Relaxed structures: ScIn3AlN5

In ScIn3AlN5, every Sc atom was replaced by Ga or Y. Each began in the structure of ScIn3AlN5, and the atoms and the lattice relaxed within its symmetry.

YIn3AlN5 (Imm2), relaxed in PBEsol:
{"group": "Imm2", "cell": {"a": 3.49, "b": 3.491, "c": 24.272}, "sites": [["Al", "2a", 0, 0, 0.0033], ["In", "2a", 0, 0, 0.1959], ["In", "2a", 0, 0, 0.5917], ["In", "2a", 0, 0, 0.8], ["N", "2b", 0, 0.5, 0.1439], ["N", "2b", 0, 0.5, 0.3529], ["N", "2b", 0, 0.5, 0.5396], ["N", "2b", 0, 0.5, 0.7479], ["N", "2b", 0, 0.5, 0.9658], ["Y", "2a", 0, 0, 0.4089]]}

YIn3AlN5 (Imm2), relaxed in r2SCAN:
{"group": "Imm2", "cell": {"a": 3.494, "b": 3.494, "c": 24.423}, "sites": [["Al", "2a", 0, 0, 0.0036], ["In", "2a", 0, 0, 0.1958], ["In", "2a", 0, 0, 0.5918], ["In", "2a", 0, 0, 0.7997], ["N", "2b", 0, 0.5, 0.1439], ["N", "2b", 0, 0.5, 0.3526], ["N", "2b", 0, 0.5, 0.5397], ["N", "2b", 0, 0.5, 0.7477], ["N", "2b", 0, 0.5, 0.9662], ["Y", "2a", 0, 0, 0.409]]}

YIn3AlN5 (Imm2), held on the lattice of ScIn3AlN5, relaxed in HSE06:
{"group": "Imm2", "cell": {"a": 3.429, "b": 3.43, "c": 23.998}, "sites": [["Al", "2a", 0, 0, 0.0037], ["In", "2a", 0, 0, 0.1957], ["In", "2a", 0, 0, 0.5917], ["In", "2a", 0, 0, 0.7997], ["N", "2b", 0, 0.5, 0.1438], ["N", "2b", 0, 0.5, 0.3525], ["N", "2b", 0, 0.5, 0.5397], ["N", "2b", 0, 0.5, 0.7477], ["N", "2b", 0, 0.5, 0.9664], ["Y", "2a", 0, 0, 0.4091]]}

YIn3AlN5 (Imm2), held on the lattice of ScIn3AlN5, relaxed in PBEsol:
{"group": "Imm2", "cell": {"a": 3.43, "b": 3.433, "c": 23.946}, "sites": [["Al", "2a", 0, 0, 0.0033], ["In", "2a", 0, 0, 0.1958], ["In", "2a", 0, 0, 0.5915], ["In", "2a", 0, 0, 0.8001], ["N", "2b", 0, 0.5, 0.1438], ["N", "2b", 0, 0.5, 0.3528], ["N", "2b", 0, 0.5, 0.5393], ["N", "2b", 0, 0.5, 0.7479], ["N", "2b", 0, 0.5, 0.9663], ["Y", "2a", 0, 0, 0.4091]]}

YIn3AlN5 (Imm2), held on the lattice of ScIn3AlN5, relaxed in r2SCAN:
{"group": "Imm2", "cell": {"a": 3.434, "b": 3.435, "c": 24.089}, "sites": [["Al", "2a", 0, 0, 0.0036], ["In", "2a", 0, 0, 0.1957], ["In", "2a", 0, 0, 0.5916], ["In", "2a", 0, 0, 0.7998], ["N", "2b", 0, 0.5, 0.1438], ["N", "2b", 0, 0.5, 0.3526], ["N", "2b", 0, 0.5, 0.5394], ["N", "2b", 0, 0.5, 0.7477], ["N", "2b", 0, 0.5, 0.9667], ["Y", "2a", 0, 0, 0.4092]]}
